Relaxed structures: Ru5Ni

In Ru5Ni, every Ru atom was replaced by Fe or Cu. Each began in the structure of Ru5Ni, and the atoms and the lattice relaxed within its symmetry.

Ru5Ni (P-6m2), relaxed in PBE (VASP):
{"group": "P-6m2", "cell": {"a": 2.705, "c": 12.671}, "sites": [["Ni", "1e", "2/3", "1/3", 0], ["Ru", "1d", "1/3", "2/3", 0.5], ["Ru", "2h", "1/3", "2/3", 0.1627], ["Ru", "2i", "2/3", "1/3", 0.3288]]}

Cu5Ni (P-6m2), spin-polarized, relaxed in PBE (VASP) (doubtful):
{"group": "P-6m2", "cell": {"a": 2.545, "c": 12.599}, "sites": [["Cu", "1d", "1/3", "2/3", 0.5], ["Cu", "2h", "1/3", "2/3", 0.1637], ["Cu", "2i", "2/3", "1/3", 0.3316], ["Ni", "1e", "2/3", "1/3", 0]]}

Fe5Ni (P-6m2), held on the lattice of Ru5Ni, spin-polarized, relaxed in PBE (VASP):
{"group": "P-6m2", "cell": {"a": 2.705, "c": 12.671}, "sites": [["Fe", "1d", "1/3", "2/3", 0.5], ["Fe", "2h", "1/3", "2/3", 0.1603], ["Fe", "2i", "2/3", "1/3", 0.3301], ["Ni", "1e", "2/3", "1/3", 0]]}
